Monoclinic Cd3Mn2ZnO6 from first principles

This crystal was modelled from CdZnO2 (Cm; itself made from ZnO by substitution) by replacing 66.7% of the Zn by Mn in an ordered pattern.

Method
VASP relaxed the cell in PBE, with PBE PAW potentials (O, Mn_pv, Zn, Cd), a 520 eV cutoff, Gaussian smearing of 0.1 eV. A copy was also relaxed with the machine-learned potential PET-OMat-S.

Computing times, on virtual CPUs of a shared server
Method | k-points | Work | Runs | Total CPU time
PBE (VASP) | 9×9×4 | 4 cells of 12 atoms, relaxed | 26 | 8 h
PET-OMat-S | n/a | 4 cells of 12 atoms, relaxed, some with phonons and elastic constants | 426 | 3.7 min
This crystal was computed as one of a series. A total includes any relaxation, mostly from another method's geometry, and further runs for band edges, spin states, other properties or references, whose cells and meshes can differ.

PBE often misses the gap of magnetic compounds like this one. The formation energy's elemental references include antiferromagnetic fcc Mn. The spins were started parallel, and another order may lie lower.

Structure
The crystal is monoclinic (Cm). Its primitive cell in POSCAR format:
Cd3Mn2ZnO6
1.0
-3.4803 0 0
1.7401 -6.3863 -0.0112
0 2.115 8.0794
O Zn Mn Cd
6 1 2 3
Direct
0.7385 0.4771 0.6233
0.0181 0.0363 0.6508
0.061 0.1219 0.2769
0.3609 0.7219 0.3267
0.4044 0.8087 0.8969
0.6748 0.3496 0.9631
0.6082 0.2164 0.72
0.8923 0.7845 0.7696
0.9448 0.8897 0.4001
0.2233 0.4467 0.4531
0.2811 0.5623 0.0496
0.5531 0.1062 0.1092

Properties
Method | Formation energy (eV/atom) | Spin moment per atom (μB) | Volume per atom (Å³) | Bulk modulus (GPa)
PBE | −1.180 | 0.81 | 14.96 | n/a
PET-OMat-S | n/a | n/a | 15.23 | 100

It has no band gap in PBE, and the states at the Fermi level are mainly Mn d and O p.

Stability
At 0 K, PET-OMat-S finds no imaginary vibration in a supercell of 48 atoms. Its PBE energy of mixing from CdZnO2 and CdMnO2 in the Cm structure is −3 meV/atom.